Relaxed structures: InBF4

One point defect at a time was put into InBF4: F vacancy (site 1 of 3); F vacancy (site 2 of 3). The perfect cell has 24 atoms. Its lattice was held, and the atoms relaxed.

InBF4 (Pnma), relaxed in r2SCAN (VASP):
{"group": "Pnma", "cell": {"a": 9.011, "b": 5.593, "c": 7.235}, "sites": [["B", "4c", 0.0669, 0.25, 0.6854], ["F", "4c", 0.0706, 0.75, 0.4036], ["F", "4c", 0.1842, 0.25, 0.5567], ["F", "8d", 0.0796, 0.0444, 0.799], ["In", "4c", 0.184, 0.25, 0.1681]]}

InBF4 (Pnma), relaxed in PBE (GPAW):
{"group": "Pnma", "cell": {"a": 9.256, "b": 5.774, "c": 7.461}, "sites": [["B", "4c", 0.0637, 0.25, 0.6886], ["F", "4c", 0.0736, 0.75, 0.391], ["F", "4c", 0.1743, 0.25, 0.5575], ["F", "8d", 0.0794, 0.0494, 0.799], ["In", "4c", 0.186, 0.25, 0.1679]]}

InBF4 (Pnma), relaxed in WC (SIESTA):
{"group": "Pnma", "cell": {"a": 9.02, "b": 5.394, "c": 7.11}, "sites": [["B", "4c", 0.0601, 0.25, 0.6925], ["F", "4c", 0.0827, 0.75, 0.3854], ["F", "4c", 0.1719, 0.25, 0.5533], ["F", "8d", 0.0786, 0.0356, 0.8086], ["In", "4c", 0.186, 0.25, 0.158]]}

A neutral F vacancy (site 1 of 3) in InBF4 (Pnma), 24-atom cell, spin-polarized, relaxed in r2SCAN (VASP):
23
Lattice="0 5.5931 0 0 0 7.2353 9.0106 0 0" pbc="T T T"
F 2.963 4.486 0.098
F 5.039 3.777 0.842
B 3.743 4.109 1.193
In 2.133 1.935 1.422
F 8.174 3.075 1.465
F 8.166 5.376 1.502
F 3.717 5.102 2.176
B 8.328 4.221 2.293
In 6.252 1.446 2.392
F 0.584 4.196 2.878
F 7.317 4.197 3.277
F 1.71 1.371 4.087
F 8.414 1.424 4.315
In 2.821 4.18 4.715
B 0.625 1.36 4.998
F 5.104 0.235 5.064
F 5.358 2.521 5.076
F 0.696 0.169 5.748
B 5.094 1.39 5.881
F 0.745 2.476 5.857
In 7.405 4.197 6.052
F 3.841 1.532 6.485
F 6.111 1.261 6.849

A neutral F vacancy (site 1 of 3) in InBF4 (Pnma), 24-atom cell, spin-polarized, relaxed in PBE (GPAW):
23
Lattice="0 5.7742 0 0 0 7.4606 9.2561 0 0" pbc="T T T"
F 3.133 4.609 0.208
F 5.168 3.813 1.011
B 3.881 4.217 1.317
In 2.194 2.025 1.491
F 8.385 3.185 1.489
F 8.405 5.496 1.512
B 8.608 4.338 2.308
F 3.849 5.179 2.329
In 6.508 1.459 2.505
F 0.666 4.302 2.801
F 7.666 4.334 3.368
F 1.681 1.474 4.231
F 8.617 1.5 4.468
In 2.85 4.375 4.923
B 0.593 1.449 5.15
F 5.217 0.288 5.176
F 5.467 2.59 5.219
F 0.67 0.247 5.904
B 5.196 1.44 6.02
F 0.702 2.571 6.017
In 7.586 4.352 6.241
F 3.931 1.572 6.613
F 6.208 1.297 7.001

A neutral F vacancy (site 1 of 3) in InBF4 (Pnma), 24-atom cell, spin-polarized, relaxed in WC (SIESTA):
23
Lattice="0 5.3943 0 0 0 7.1104 9.02 0 0" pbc="T T T"
F 2.982 4.391 0.127
F 5.057 3.619 0.878
B 3.75 3.964 1.229
In 2.148 1.863 1.388
F 8.251 2.911 1.381
F 8.253 5.226 1.426
B 8.395 4.06 2.224
F 3.749 4.985 2.216
In 6.245 1.37 2.41
F 0.644 4.027 2.827
F 7.358 4.037 3.195
F 1.641 1.294 3.99
F 8.344 1.351 4.339
In 2.807 3.951 4.616
F 5.093 0.193 4.904
F 5.351 2.493 4.874
B 0.588 1.29 4.954
F 0.701 0.1 5.723
B 5.066 1.366 5.712
F 0.755 2.421 5.811
In 7.407 4.06 6.004
F 3.789 1.534 6.276
F 6.075 1.257 6.701

A neutral F vacancy (site 2 of 3) in InBF4 (Pnma), 24-atom cell, spin-polarized, relaxed in r2SCAN (VASP):
23
Lattice="0 5.5931 0 0 0 7.2353 9.0106 0 0" pbc="T T T"
F 2.598 4.195 0.746
F 4.883 4.195 1.026
F 8.086 3.041 1.398
F 8.086 5.349 1.398
B 3.648 4.195 1.678
In 1.406 1.398 1.949
In 5.977 1.398 2.236
B 8.236 4.195 2.202
F 3.536 3.047 2.507
F 3.536 5.343 2.507
F 0.49 4.195 2.789
F 7.226 4.195 3.19
F 8.213 1.398 4.234
B 0.593 1.398 4.387
F 5.52 0.246 5.045
F 5.52 2.55 5.045
F 1.012 0.249 5.065
F 1.012 2.547 5.065
In 3.197 4.195 5.339
In 7.688 4.195 5.807
B 5.42 1.398 5.866
F 4.192 1.398 6.53
F 6.487 1.398 6.782

A neutral F vacancy (site 2 of 3) in InBF4 (Pnma), 24-atom cell, spin-polarized, relaxed in PBE (GPAW):
23
Lattice="0 5.7742 0 0 0 7.4606 9.2561 0 0" pbc="T T T"
F 2.761 4.331 0.78
F 5.051 4.331 1.096
F 8.291 3.171 1.402
F 8.291 5.49 1.402
B 3.801 4.331 1.737
In 1.447 1.444 2.099
B 8.448 4.331 2.213
In 6.138 1.444 2.296
F 3.682 3.174 2.569
F 3.682 5.487 2.569
F 0.466 4.331 2.798
F 7.445 4.331 3.221
F 8.49 1.444 4.445
B 0.621 1.444 4.608
F 5.642 0.282 5.221
F 5.642 2.605 5.221
F 1.061 0.283 5.256
F 1.061 2.604 5.256
In 3.325 4.331 5.546
In 7.886 4.331 5.944
B 5.495 1.444 6.04
F 4.224 1.444 6.631
F 6.514 1.444 7.018

A neutral F vacancy (site 2 of 3) in InBF4 (Pnma), 24-atom cell, spin-polarized, relaxed in WC (SIESTA):
23
Lattice="0 5.3943 0 0 0 7.1104 9.02 0 0" pbc="T T T"
F 2.572 4.046 0.806
F 4.883 4.046 1.025
F 8.194 2.886 1.259
F 8.194 5.206 1.259
B 3.658 4.046 1.709
In 1.403 1.349 2.001
B 8.292 4.046 2.083
In 6.007 1.349 2.221
F 3.57 2.891 2.556
F 3.57 5.201 2.556
F 0.505 4.046 2.752
F 7.214 4.046 3.006
F 8.157 1.349 4.226
B 0.547 1.349 4.351
F 5.502 0.191 4.873
F 5.502 2.507 4.873
F 0.964 0.194 5.058
F 0.964 2.503 5.058
In 3.238 4.046 5.288
B 5.396 1.349 5.708
In 7.724 4.046 5.702
F 4.154 1.349 6.361
F 6.465 1.349 6.631
